Relaxed structures: CuGaO2

One point defect at a time was put into CuGaO2: O vacancy; Ga-on-Cu antisite; Ga vacancy. The perfect cell has 32 atoms. Its lattice was held, and the atoms relaxed.

A neutral O vacancy in CuGaO2 (P63/mmc), 32-atom cell, relaxed in PBEsol (Quantum ESPRESSO):
{"group": "P3m1", "cell": {"a": 5.94, "c": 11.423}, "sites": [["Cu", "1a", 0, 0, 0.2821], ["Cu", "1c", "2/3", "1/3", 0.748], ["Cu", "3d", 0.0072, 0.5036, 0.2489], ["Cu", "3d", 0.1629, 0.3259, 0.7488], ["Ga", "1b", "1/3", "2/3", 0.5009], ["Ga", "1b", "1/3", "2/3", 0.9971], ["Ga", "3d", 0.3292, 0.1646, 0.4939], ["Ga", "3d", 0.3304, 0.1652, 0.0027], ["O", "1a", 0, 0, 0.0975], ["O", "1c", "2/3", "1/3", 0.5842], ["O", "1c", "2/3", "1/3", 0.9114], ["O", "3d", 0.002, 0.501, 0.0885], ["O", "3d", 0.0039, 0.5019, 0.4093], ["O", "3d", 0.1646, 0.3292, 0.5861], ["O", "3d", 0.1655, 0.331, 0.911]]}

A neutral Ga-on-Cu antisite in CuGaO2 (P63/mmc), 32-atom cell, relaxed in PBEsol (Quantum ESPRESSO):
32
Lattice="5.9398 0 0 -2.9699 5.1441 0 0 0 11.4229" pbc="T T T"
Ga 4.44 2.591 0.006
Ga 2.954 0.024 0.055
Ga 5.924 0.025 0.05
Ga 1.47 2.597 0.051
O -0.037 1.742 1.041
O 2.976 1.744 1.04
O -1.5 4.293 1.035
O 1.471 4.313 1.036
Cu -0.069 1.749 2.867
Cu 3.006 1.753 2.867
Cu -1.501 4.27 2.867
Cu 1.473 4.321 2.867
O -0.037 1.742 4.692
O 2.976 1.744 4.693
O -1.5 4.293 4.698
O 1.471 4.313 4.697
Ga 2.954 0.024 5.678
Ga 5.924 0.025 5.683
Ga 1.47 2.597 5.682
Ga 4.44 2.591 5.727
O 1.467 0.907 6.644
O 4.437 0.865 6.733
O -0.002 3.443 6.717
O 2.946 3.447 6.72
Ga 1.523 0.339 8.578
Cu 4.42 0.809 8.578
Cu 0.017 3.467 8.578
Cu 2.942 3.483 8.578
O 4.437 0.865 10.423
O -0.002 3.443 10.44
O 2.946 3.447 10.436
O 1.467 0.907 10.513

A neutral Ga vacancy in CuGaO2 (P63/mmc), 32-atom cell, relaxed in PBEsol (Quantum ESPRESSO):
{"group": "P-3m1", "cell": {"a": 5.94, "c": 11.423}, "sites": [["Cu", "2d", "1/3", "2/3", 0.7498], ["Cu", "6i", 0.1812, 0.3624, 0.2474], ["Ga", "1b", 0, 0, 0.5], ["Ga", "3e", 0, 0.5, 0], ["Ga", "3f", 0, 0.5, 0.5], ["O", "2d", "1/3", "2/3", 0.5884], ["O", "2d", "1/3", "2/3", 0.9072], ["O", "6i", 0.1668, 0.3336, 0.4104], ["O", "6i", 0.1775, 0.3549, 0.0927]]}
